Computed properties of HfW2MoN4 (Pmm2)

This crystal was modelled from TiW2MoN4 (Pmm2; itself made from WN by substitution) by replacing Ti by Hf.

How was it computed?
We optimised the atoms and lattice with plane-wave PBE in Quantum ESPRESSO, keeping the symmetry. For comparison we relaxed it with the machine-learned potential SevenNet-0 and revPBE (VASP).

Computing times, on virtual CPUs of a shared server
Method | k-points | One run
PBE (Quantum ESPRESSO) | 14×7×8 | 2 min on 8 CPUs
revPBE (VASP) | 14×7×8 | not given
r2SCAN (VASP) | 14×7×8 | not given
SevenNet-0 | n/a | under 1 s on 1 CPU
One run is the wall time to compute the 8-atom cell from scratch, at fixed geometry with those k-points, plus any analysis of its bands, orbitals and charges, which differs between methods.

The density of states is a broadened average over interpolated bands, and can be 20% or more from the value at the Fermi level itself.

Where are the atoms?
data_HfW2MoN4
_symmetry_space_group_name_H-M 'Pmm2'
_symmetry_Int_Tables_number 25
_cell_length_a 2.923
_cell_length_b 5.786
_cell_length_c 5.04
_cell_angle_alpha 90
_cell_angle_beta 90
_cell_angle_gamma 90
loop_
_atom_site_label
_atom_site_fract_x
_atom_site_fract_y
_atom_site_fract_z
N1 0.5 0.2621 0.1677
N2 0 0.2611 0.6649
Hf1 0 0 0.9999
Mo1 0.5 0 0.5046
W1 0 0.5 0.995
W2 0.5 0.5 0.5021

What does the calculation predict?
Method | Formation energy (eV/atom) | Volume per atom (Å³) | Bulk modulus (GPa) | Density of states at E_F (states/eV per atom)
PBE | −0.599 | 10.65 | n/a | 0.40
SevenNet-0 | −0.605 | 10.53 | 281 | n/a
revPBE | −0.459 | 10.77 | n/a | 0.40

It has no band gap in PBE, and the states at the Fermi level are mainly Mo d and W d. Local-orbital PBEsol in the program SIESTA disagrees on the formation energy, giving −1.038 eV/atom.

What is known of its stability?
At 0 K, SevenNet-0 finds no imaginary vibration in a supercell of 32 atoms.